La2Ni2ON3 (Fmmm)

La2Ni2ON3 was built from LaNiO2 (P4/mmm) by replacing 75% of the O by N in an ordered pattern.

Our DFT code relaxed the cell in r2SCAN, with our DFT code's soft PAW datasets, plane waves to 500 eV, Gaussian smearing of 0.1 eV. That geometry also served for GAM (VASP). A copy was also relaxed with PBEsol (our DFT code).

Computing times, on virtual CPUs of a shared Intel Xeon server
Method | k-points | One run
r2SCAN (our DFT code) | 9×9×9 | 2.2 min on 1 CPU
PBEsol (our DFT code) | 9×9×9 | 1.8 min on 1 CPU
GAM (VASP) | 9×9×9 | not given
r2SCAN+rVV10 (our DFT code) | 9×9×9 | 92 s on 1 CPU
PBEsol+DMFT (w2dynamics) | 8×8×8 | not given
One run is the wall time to compute the 8-atom cell from scratch, at fixed geometry with those k-points, plus any analysis of its bands, orbitals and charges, which differs between methods. DMFT's k-points and times are for primitive cells, which can have fewer atoms, and one run covers its bands and all the iterations of its loop.

The properties listed below are for a state with no moment on Ni. GAM is a nonseparable gradient functional of the Minnesota family, made for molecules, including those with transition metals. The density of states is a broadened average over interpolated bands, and can be 20% or more from the value at the Fermi level itself.

data_La2Ni2ON3
_symmetry_space_group_name_H-M 'Fmmm'
_symmetry_Int_Tables_number 69
_cell_length_a 7.057
_cell_length_b 7.548
_cell_length_c 7.843
_cell_angle_alpha 90
_cell_angle_beta 90
_cell_angle_gamma 90
loop_
_atom_site_label
_atom_site_fract_x
_atom_site_fract_y
_atom_site_fract_z
N1 0 0.25 0.25
O1 0 0 0
N2 0 0 0.5
Ni1 0 0 0.2566
La1 0.25 0.25 0

At 0 K, r2SCAN finds it unstable, with imaginary vibration at the zone centre (down to 175i cm⁻¹).

Property | Method and value
Formation energy (eV/atom) | r2SCAN gives −1.099, PBEsol gives −1.032
Volume per atom (Å³) | r2SCAN gives 13.05, PBEsol gives 12.71
Bulk modulus (GPa) | PBEsol gives 171
Density of states within 0.4 eV of E_F (states/eV per atom) | r2SCAN gives 0.68, PBEsol gives 0.77, GAM gives 0.86
Shear modulus (GPa) | PBEsol gives 85
Debye temperature from elasticity (K) | PBEsol gives 483

It has no band gap in r2SCAN, and the states at the Fermi level are mainly N p and Ni d. Dynamical mean-field theory (PBEsol+DMFT in w2dynamics; U = 8.9 eV and J = 0.93 eV on Ni d; a static U of 6 eV on N p and 8 eV on O p; no 4f states) describes the paramagnet at 600 K. Such results depend on U and J, and some true Mott insulators stay metals. The paramagnet is a Fermi liquid. It has a mass enhancement of 1.1 and no large unscreened d moment.